Relaxed structures: In2GaP3

In In2GaP3, every P atom was replaced by N, As or Sb. Each began in the structure of In2GaP3, and the atoms and the lattice relaxed within its symmetry.

In2GaP3 (Imm2), relaxed in PBE (VASP):
{"group": "Imm2", "cell": {"a": 4.099, "b": 12.309, "c": 5.817}, "sites": [["Ga", "2b", 0, 0.5, 0.9984], ["In", "4d", 0, 0.164, 0.9999], ["P", "2a", 0, 0, 0.7244], ["P", "4d", 0, 0.341, 0.7637]]}

In2GaN3 (Imm2), relaxed in PBE (VASP):
{"group": "Imm2", "cell": {"a": 3.439, "b": 10.362, "c": 4.898}, "sites": [["Ga", "2b", 0, 0.5, 0.0026], ["In", "4d", 0, 0.1638, 0.0007], ["N", "2a", 0, 0, 0.2839], ["N", "4d", 0, 0.3439, 0.2311]]}

In2GaAs3 (Imm2), relaxed in PBE (VASP):
{"group": "Imm2", "cell": {"a": 4.269, "b": 12.814, "c": 6.05}, "sites": [["As", "2a", 0, 0, 0.2742], ["As", "4d", 0, 0.3405, 0.2372], ["Ga", "2b", 0, 0.5, 0.0015], ["In", "4d", 0, 0.1641, 0]]}

In2GaSb3 (Imm2), relaxed in PBE (VASP):
{"group": "Imm2", "cell": {"a": 4.592, "b": 13.775, "c": 6.497}, "sites": [["Ga", "2b", 0, 0.5, 0.9994], ["In", "4d", 0, 0.1646, 0.9999], ["Sb", "2a", 0, 0, 0.7287], ["Sb", "4d", 0, 0.3399, 0.7611]]}

In2GaAs3 (Imm2), held on the lattice of In2GaP3, relaxed in PBE (VASP):
{"group": "Imm2", "cell": {"a": 4.099, "b": 12.315, "c": 5.817}, "sites": [["As", "2a", 0, 0, 0.7243], ["As", "4d", 0, 0.3409, 0.7636], ["Ga", "2b", 0, 0.5, 0.0004], ["In", "4d", 0, 0.164, 0.999]]}

In2GaAs3 (Imm2), held on the lattice of In2GaP3, relaxed in r2SCAN (our DFT code):
{"group": "Imm2", "cell": {"a": 4.06, "b": 12.205, "c": 5.766}, "sites": [["As", "2a", 0, 0, 0.7238], ["As", "4d", 0, 0.3412, 0.764], ["Ga", "2b", 0, 0.5, 0.0004], ["In", "4d", 0, 0.164, 0.9989]]}
